Relaxed structures: NiCu

A uniaxial stress strained NiCu along [0001]. Positive strain is tensile. Indices refer to the conventional cell of the ordered crystal (R-3m). On the cubic axes of the simpler crystal in which Ni and Cu aren't told apart, [0001] is of the type <111>. The atoms and the rest of the lattice relaxed, so that the only stress is the imposed one.

NiCu (R-3m), -1.5% uniaxial strain along [0001], spin-polarized, relaxed in PBEsol (VASP):
{"group": "R-3m", "cell": {"a": 2.483, "c": 12.016}, "sites": [["Cu", "3a", 0, 0, 0], ["Ni", "3b", 0, 0, 0.5]]}

NiCu (R-3m), +1.5% uniaxial strain along [0001], spin-polarized, relaxed in PBEsol (VASP):
{"group": "R-3m", "cell": {"a": 2.465, "c": 12.382}, "sites": [["Cu", "3a", 0, 0, 0], ["Ni", "3b", 0, 0, 0.5]]}

NiCu (R-3m), +3% uniaxial strain along [0001], spin-polarized, relaxed in PBEsol (VASP):
{"group": "R-3m", "cell": {"a": 2.457, "c": 12.565}, "sites": [["Cu", "3a", 0, 0, 0], ["Ni", "3b", 0, 0, 0.5]]}

NiCu (R-3m), +3% uniaxial strain along [0001], other dimensions held, spin-polarized, relaxed in PBEsol (VASP):
{"group": "R-3m", "cell": {"a": 2.473, "c": 12.565}, "sites": [["Cu", "3a", 0, 0, 0], ["Ni", "3b", 0, 0, 0.5]]}
